In2Ga2AsP2Sb (P2)

In2Ga2AsP2Sb was built from In2Ga2P3Sb (Cmm2; itself made from InP by substitution) by replacing 33.3% of the P by As in an ordered pattern.

How was it computed?
The geometry is from r2SCAN (our DFT code, 500 eV cutoff) under symmetry constraints. Values from the hybrid HSE06 (VASP) and PBEsol (our DFT code) follow a separate relaxation.

Computing times, on virtual CPUs of a shared Intel Xeon server
Method | k-points | One run
r2SCAN (our DFT code) | 5×5×5 | 2.5 min on 4 CPUs
r2SCAN (VASP) | 5×5×5 | not given
PBEsol (our DFT code) | 5×5×5 | 2.9 min on 2 CPUs
r2SCAN+rVV10 (VASP) | 5×5×5 | not given
HSE06 (VASP) | 3×3×3 | not given
sX-LDA (VASP) | 3×3×3 | not given
One run is the wall time to compute the 8-atom cell from scratch, at fixed geometry with those k-points, plus any analysis of its bands, orbitals and charges, which differs between methods. Semilocal runs correct the energies, forces and stresses of HSE06 (VASP) and sX-LDA (VASP) for a coarse k-mesh, and a single run's time leaves them out.

Spin-orbit coupling is left out of the properties listed below, though the crystal holds Sb. The formation energy's elemental references include orthorhombic P. The HSE06 k-mesh is coarse, which can put its gap about 0.1 eV off.

What does the calculation predict?
Band gap (eV): r2SCAN gives 0.29, HSE06 gives 0.60, PBEsol gives 0.00
Formation energy (eV/atom): r2SCAN gives −0.321, HSE06 gives −0.304, PBEsol gives −0.181
Volume per atom (Å³): r2SCAN gives 25.66, HSE06 gives 25.81, PBEsol gives 25.39
Harmonic-mean electron mass (m_e): HSE06 gives 0.061

The r2SCAN gap is so narrow that the bands may be crossed or inverted. The tight-binding model GFN1-xTB has no result, as it failed a test of convergence.

What is known of its stability?
At 0 K, r2SCAN finds no imaginary vibration at the zone centre.

Where are the atoms?
data_In2Ga2AsP2Sb
_symmetry_space_group_name_H-M 'P2'
_symmetry_Int_Tables_number 3
_cell_length_a 5.877
_cell_length_b 5.932
_cell_length_c 5.89
_cell_angle_alpha 90
_cell_angle_beta 90.25
_cell_angle_gamma 90
loop_
_atom_site_label
_atom_site_fract_x
_atom_site_fract_y
_atom_site_fract_z
As1 0.5 0.7695 0
P1 0.5 0.2277 0.5
P2 0 0.7693 0.5
Ga1 0.2579 0.993 0.7321
In1 0.2581 0.5087 0.2655
Sb1 0 0.2301 0